Orthorhombic Na4TlI5 from first principles

The starting structure is a calculated one from the Alexandria database (agm006104213).

Our DFT code relaxed the cell in HSE06, with our DFT code's soft PAW datasets, plane waves to 420 eV, Gaussian smearing of 0.02 eV. That geometry also served for r2SCAN+SOC (our DFT code) and the hybrid HISS+SOC (our DFT code). A copy was also relaxed with r2SCAN (our DFT code).

Computing times, on virtual CPUs of a shared AMD EPYC server
Method | k-points | One run
HSE06 (our DFT code) | 5×5×5 | 61 s on 8 CPUs
r2SCAN (our DFT code) | 5×5×5 | 1.8 min on 1 CPU
r2SCAN+SOC (our DFT code) | 5×5×5 | 57 s on 4 CPUs
MS-B86bl (VASP) | 5×5×5 | not given
HISS+SOC (our DFT code) | 3×3×3 | 1.7 min on 8 CPUs
One run is the wall time to compute the 10-atom cell from scratch, at fixed geometry with those k-points, plus any analysis of its bands, orbitals and charges, which differs between methods.

The formation energy's elemental references include the I2 molecule. HISS is a doubly range-separated hybrid on PBE, with exact exchange only at middle range.

The crystal is orthorhombic (Immm). Its primitive cell in extended XYZ format, in Å:
10
Lattice="-4.6414 0 0 0 6.7158 0 2.3207 -3.3579 -11.7479" pbc="T T T"
Na -2.321 3.358 -6.935
Na 0 0 -4.813
Na -2.321 3.358 -2.408
Na 0 0 -9.34
I 0 3.358 0
I 0 3.358 -9.143
I -2.321 0 -2.605
I 0 3.358 -4.668
I -2.321 0 -7.08
Tl 0 0 0

Na has 6 I at 3.20 to 3.36 Å; Tl has 6 I at 3.36 to 3.49 Å.

Property | Method and value
Band gap (eV) | HSE06 gives 3.83, r2SCAN gives 3.47, r2SCAN+SOC gives 3.01, HISS+SOC gives 3.49
Formation energy (eV/atom) | HSE06 gives −1.328, r2SCAN gives −1.442
Volume per atom (Å³) | HSE06 gives 36.62, r2SCAN gives 36.09
Harmonic-mean electron mass (m_e) | r2SCAN gives 0.908
Harmonic-mean hole mass (m_e) | r2SCAN gives 0.67, r2SCAN+SOC gives 0.73

In HSE06 the gap is nearly direct.

At 0 K, PBEsol in our DFT code finds no imaginary vibration at the zone centre.